Relaxed structures: Ir2CoPt

Films of Ir2CoPt with (110) faces were cut to different thicknesses. Each has the bulk's composition, and bare surfaces. The in-plane lattice was held at the bulk's, and all atoms relaxed.

The (110) surface of Ir2CoPt (P4mm), 3.8 Å film, spin-polarized, relaxed in PBEsol:
8
Lattice="7.4194 0 0 0 3.8054 0 0 0 14.9019" pbc="T T F"
Pt 5.576 0 6.489
Ir 1.756 0 6.607
Ir 3.653 1.903 6.58
Co 7.372 1.903 6.666
Co 7.372 0 8.236
Ir 3.653 0 8.322
Ir 1.756 1.903 8.295
Pt 5.576 1.903 8.413

The (110) surface of Ir2CoPt (P4mm), 5.7 Å film, spin-polarized, relaxed in PBEsol:
12
Lattice="7.4194 0 0 0 3.8054 0 0 0 16.8038" pbc="T T F"
Pt 5.576 0 6.513
Ir 1.737 0 6.611
Co 0.005 1.903 6.623
Ir 3.619 1.903 6.566
Ir 3.638 0 8.402
Co 7.383 0 8.402
Ir 1.705 1.903 8.402
Pt 5.635 1.903 8.402
Ir 1.737 0 10.193
Co 0.005 1.903 10.181
Ir 3.619 1.903 10.238
Pt 5.576 0 10.291

The (110) surface of Ir2CoPt (P4mm), 7.6 Å film, spin-polarized, relaxed in PBEsol:
16
Lattice="7.4194 0 0 0 3.8054 0 0 0 18.7058" pbc="T T F"
Pt 5.6 0 6.511
Ir 3.614 1.903 6.547
Ir 1.719 0 6.601
Co 7.408 1.903 6.642
Ir 3.618 0 8.379
Co 7.405 0 8.373
Ir 1.743 1.903 8.399
Pt 5.608 1.903 8.405
Ir 1.743 0 10.307
Pt 5.608 0 10.301
Ir 3.618 1.903 10.327
Co 7.405 1.903 10.333
Co 7.408 0 12.063
Ir 1.719 1.903 12.104
Ir 3.614 0 12.159
Pt 5.6 1.903 12.194
